Relaxed structures: SrHf7

Biaxial strain was applied to SrHf7 in the (001) plane. Positive strain is tensile. Indices refer to the conventional cell of the ordered crystal (Pmm2). On the hexagonal axes of the simpler crystal in which Sr and Hf aren't told apart, (001) is of the type {10-10}. The atoms and the rest of the lattice relaxed, so that the only stress is the imposed one.

SrHf7 (Pmm2), +0.75% biaxial strain in the (001) plane, relaxed in PBEsol (GPAW):
{"group": "Pmm2", "cell": {"a": 3.214, "b": 10.327, "c": 5.627}, "sites": [["Hf", "1b", 0, 0.5, 0.0049], ["Hf", "1c", 0.5, 0, 0.5054], ["Hf", "1d", 0.5, 0.5, 0.4953], ["Hf", "2g", 0, 0.2581, 0.3412], ["Hf", "2h", 0.5, 0.2663, 0.8198], ["Sr", "1a", 0, 0, 0.0059]]}

SrHf7 (Pmm2), +1.5% biaxial strain in the (001) plane, relaxed in PBEsol (GPAW):
{"group": "Pmm2", "cell": {"a": 3.238, "b": 10.404, "c": 5.598}, "sites": [["Hf", "1b", 0, 0.5, 0.0031], ["Hf", "1c", 0.5, 0, 0.5046], ["Hf", "1d", 0.5, 0.5, 0.4938], ["Hf", "2g", 0, 0.2586, 0.3422], ["Hf", "2h", 0.5, 0.2669, 0.8213], ["Sr", "1a", 0, 0, 0.0048]]}

SrHf7 (Pmm2), +2.25% biaxial strain in the (001) plane, relaxed in PBEsol (GPAW):
{"group": "Pmm2", "cell": {"a": 3.262, "b": 10.481, "c": 5.571}, "sites": [["Hf", "1b", 0, 0.5, 0.0016], ["Hf", "1c", 0.5, 0, 0.504], ["Hf", "1d", 0.5, 0.5, 0.4925], ["Hf", "2g", 0, 0.2593, 0.3432], ["Hf", "2h", 0.5, 0.2675, 0.8226], ["Sr", "1a", 0, 0, 0.0038]]}

SrHf7 (Pmm2), +2.25% biaxial strain in the (001) plane, other dimensions held, relaxed in PBEsol (GPAW):
{"group": "Pmm2", "cell": {"a": 3.262, "b": 10.481, "c": 5.657}, "sites": [["Hf", "1b", 0, 0.5, 0.0039], ["Hf", "1c", 0.5, 0, 0.5048], ["Hf", "1d", 0.5, 0.5, 0.4937], ["Hf", "2g", 0, 0.2594, 0.343], ["Hf", "2h", 0.5, 0.2678, 0.8199], ["Sr", "1a", 0, 0, 0.0052]]}
